Relaxed structures: Ge2Si3

In Ge2Si3, one Ge atom in 12 (next to 1 Ge and 3 Si) was replaced by Ga, As or In. All runs used one cell of 30 atoms, in which the atoms and the lattice relaxed.

Ge2Si3 (C2/m), relaxed in r2SCAN (VASP):
{"group": "C2/m", "cell": {"a": 12.957, "b": 3.908, "c": 9.56, "beta": 119.45}, "sites": [["Ge", "4i", 0.1971, 0, 0.4222], ["Ge", "4i", 0.1991, 0, 0.1673], ["Si", "4i", 0.0026, 0, 0.6249], ["Si", "4i", 0.0966, 0.5, 0.0179], ["Si", "4i", 0.0974, 0.5, 0.7722]]}

Ga substituting for Ge (next to 1 Ge and 3 Si) in Ge2Si3 (C2/m), 1 in 12, relaxed in r2SCAN (VASP):
30
Lattice="-6.497 -5.8529 -0.0098 -6.497 5.8529 -0.0098 4.7124 0 -8.3078" pbc="T T T"
Si -0.621 -3.891 -8.165
Si -0.626 0 -8.175
Si -0.621 3.891 -8.165
Ge 0.036 -1.945 -6.925
Ge -6.484 0 -6.94
Ge 0.036 1.945 -6.925
Si -4.11 -3.897 -6.43
Si -4.137 0 -6.429
Si -4.11 3.897 -6.43
Si -3.586 -1.944 -5.193
Si 2.928 0 -5.196
Si -3.586 1.944 -5.193
Ge -1.217 -1.929 -4.817
Ge -7.708 0 -4.82
Ge -1.217 1.929 -4.817
Ge -7.071 -1.966 -3.525
Ge -0.569 0 -3.477
Ge -7.071 1.966 -3.525
Si -4.714 -1.944 -3.117
Si -11.199 0 -3.148
Si -4.714 1.944 -3.117
Si -4.154 -3.901 -1.903
Si -4.154 0 -1.898
Si -4.154 3.901 -1.903
Ge -8.298 -1.956 -1.4
Ga -1.824 0 -1.386
Ge -8.298 1.956 -1.4
Si -7.656 -3.909 -0.167
Si -7.671 0 -0.16
Si -7.656 3.909 -0.167

Ga substituting for Ge (next to 1 Ge and 3 Si) in Ge2Si3 (C2/m), 1 in 12, relaxed in PBEsol (GPAW):
30
Lattice="-6.511 -5.8616 -0.0116 -6.511 5.8616 -0.0116 4.7204 0 -8.3156" pbc="T T T"
Si -0.624 -3.895 -8.18
Si -0.634 0 -8.187
Si -0.624 3.895 -8.18
Ge -6.5 0 -6.954
Ge 0.039 -1.948 -6.935
Ge 0.039 1.948 -6.935
Si -4.116 -3.902 -6.433
Si -4.149 0 -6.434
Si -4.116 3.902 -6.433
Si -3.597 -1.946 -5.198
Si 2.936 0 -5.201
Si -3.597 1.946 -5.198
Ge -1.22 -1.929 -4.827
Ge -7.723 0 -4.828
Ge -1.22 1.929 -4.827
Ge -7.089 -1.972 -3.53
Ge -0.57 0 -3.481
Ge -7.089 1.972 -3.53
Si -11.22 0 -3.157
Si -4.726 -1.948 -3.122
Si -4.726 1.948 -3.122
Si -4.164 -3.907 -1.91
Si -4.175 0 -1.905
Si -4.164 3.907 -1.91
Ge -8.318 -1.959 -1.401
Ga -1.831 0 -1.388
Ge -8.318 1.959 -1.401
Si -7.668 -3.909 -0.16
Si -7.688 0 -0.156
Si -7.668 3.909 -0.16

As substituting for Ge (next to 1 Ge and 3 Si) in Ge2Si3 (C2/m), 1 in 12, relaxed in r2SCAN (VASP):
30
Lattice="-6.4819 -5.8538 -0.0011 -6.4819 5.8538 -0.0011 4.7126 0 -8.3117" pbc="T T T"
Si -0.597 -3.912 -8.167
Si -0.602 0 -8.159
Si -0.597 3.912 -8.167
Ge 0.01 -1.95 -6.92
Ge -6.45 0 -6.921
Ge 0.01 1.95 -6.92
Si -4.12 -3.913 -6.416
Si -4.099 0 -6.416
Si -4.12 3.913 -6.416
Si -3.572 -1.956 -5.205
Si 2.901 0 -5.187
Si -3.572 1.956 -5.205
Ge -1.217 -1.979 -4.802
Ge -7.694 0 -4.81
Ge -1.217 1.979 -4.802
Ge -0.531 0 -3.567
Ge -7.036 -1.935 -3.501
Ge -7.036 1.935 -3.501
Si -4.67 -1.959 -3.126
Si -11.146 0 -3.106
Si -4.67 1.959 -3.126
Si -4.144 -3.901 -1.893
Si -4.182 0 -1.903
Si -4.144 3.901 -1.893
Ge -8.277 -1.946 -1.397
As -1.79 0 -1.393
Ge -8.277 1.946 -1.397
Si -7.641 -3.876 -0.127
Si -7.644 0 -0.141
Si -7.641 3.876 -0.127

As substituting for Ge (next to 1 Ge and 3 Si) in Ge2Si3 (C2/m), 1 in 12, relaxed in PBEsol (GPAW):
30
Lattice="-6.4871 -5.8649 -0.0009 -6.4871 5.8649 -0.0009 4.7168 0 -8.3211" pbc="T T T"
Si -0.598 -3.92 -8.18
Si -0.601 0 -8.173
Si -0.598 3.92 -8.18
Ge 0.008 -1.955 -6.931
Ge -6.451 0 -6.93
Ge 0.008 1.955 -6.931
Si -4.124 -3.921 -6.42
Si -4.096 0 -6.419
Si -4.124 3.921 -6.42
Si -3.576 -1.961 -5.212
Si 2.897 0 -5.192
Si -3.576 1.961 -5.212
Ge -1.216 -1.985 -4.806
Ge -7.702 0 -4.817
Ge -1.216 1.985 -4.806
Ge -0.535 0 -3.569
Ge -7.041 -1.936 -3.502
Ge -7.041 1.936 -3.502
Si -4.668 -1.963 -3.13
Si -11.153 0 -3.107
Si -4.668 1.963 -3.13
Si -4.15 -3.908 -1.898
Si -4.182 0 -1.908
Si -4.15 3.908 -1.898
Ge -8.285 -1.949 -1.395
As -1.792 0 -1.393
Ge -8.285 1.949 -1.395
Si -7.65 -3.886 -0.124
Si -7.648 0 -0.136
Si -7.65 3.886 -0.124

In substituting for Ge (next to 1 Ge and 3 Si) in Ge2Si3 (C2/m), 1 in 12, relaxed in r2SCAN (VASP):
30
Lattice="-6.5305 -5.8819 -0.0104 -6.5305 5.8819 -0.0104 4.7361 0 -8.3492" pbc="T T T"
Si -0.599 -3.901 -8.201
Si -0.658 0 -8.196
Si -0.599 3.901 -8.201
Ge 0.055 -1.954 -6.966
Ge -6.526 0 -6.976
Ge 0.055 1.954 -6.966
Si -4.178 0 -6.461
Si -4.122 -3.909 -6.432
Si -4.122 3.909 -6.432
Si -3.617 -1.939 -5.207
Si -10.082 0 -5.243
Si -3.617 1.939 -5.207
Ge -1.23 -1.945 -4.871
Ge -1.23 1.945 -4.871
Ge -7.729 0 -4.84
Ge -7.122 -1.99 -3.554
Ge -0.505 0 -3.608
Ge -7.122 1.99 -3.554
Si -11.223 0 -3.181
Si -4.766 -1.965 -3.138
Si -4.766 1.965 -3.138
Si -4.177 -3.919 -1.916
Si -4.313 0 -1.925
Si -4.177 3.919 -1.916
Ge -8.343 -1.947 -1.413
In -1.838 0 -1.398
Ge -8.343 1.947 -1.413
Si -7.657 -3.823 -0.098
Si -7.73 0 -0.15
Si -7.657 3.823 -0.098

In substituting for Ge (next to 1 Ge and 3 Si) in Ge2Si3 (C2/m), 1 in 12, relaxed in PBEsol (GPAW):
30
Lattice="-6.5382 -5.8852 -0.0117 -6.5382 5.8852 -0.0117 4.7399 0 -8.3503" pbc="T T T"
Si -0.603 -3.902 -8.21
Si -0.662 0 -8.201
Si -0.603 3.902 -8.21
Ge 0.058 -1.955 -6.971
Ge -6.536 0 -6.984
Ge 0.058 1.955 -6.971
Si -4.185 0 -6.461
Si -4.125 -3.912 -6.431
Si -4.125 3.912 -6.431
Si -3.624 -1.939 -5.209
Si -10.095 0 -5.245
Si -3.624 1.939 -5.209
Ge -1.233 -1.945 -4.876
Ge -1.233 1.945 -4.876
Ge -7.736 0 -4.843
Ge -7.131 -1.994 -3.554
Ge -0.514 0 -3.597
Ge -7.131 1.994 -3.554
Si -11.237 0 -3.185
Si -4.77 -1.967 -3.139
Si -4.77 1.967 -3.139
Si -4.183 -3.922 -1.922
Si -4.312 0 -1.925
Si -4.183 3.922 -1.922
Ge -8.355 -1.95 -1.412
In -1.843 0 -1.394
Ge -8.355 1.95 -1.412
Si -7.667 -3.834 -0.1
Si -7.738 0 -0.147
Si -7.667 3.834 -0.1
